Relaxed structures: CuSbBr4

In CuSbBr4, every Br atom was replaced by Cl or I. Each began in the structure of CuSbBr4, and the atoms and the lattice relaxed within its symmetry.

CuSbCl4 (P2/m), unstable to distortion according to a learned potential, relaxed in LDA (VASP):
{"group": "P2/m", "cell": {"a": 5.884, "b": 3.7, "c": 6.159, "beta": 92.76}, "sites": [["Cl", "2m", 0.2868, 0, 0.341], ["Cl", "2n", 0.2531, 0.5, 0.809], ["Cu", "1h", 0.5, 0.5, 0.5], ["Sb", "1a", 0, 0, 0]]}

CuSbCl4 (P2/m), held on the lattice of CuSbBr4, relaxed in LDA (VASP):
{"group": "P2/m", "cell": {"a": 6.198, "b": 3.854, "c": 6.597, "beta": 93.2}, "sites": [["Cl", "2m", 0.3161, 0, 0.3216], ["Cl", "2n", 0.2109, 0.5, 0.8058], ["Cu", "1h", 0.5, 0.5, 0.5], ["Sb", "1a", 0, 0, 0]]}
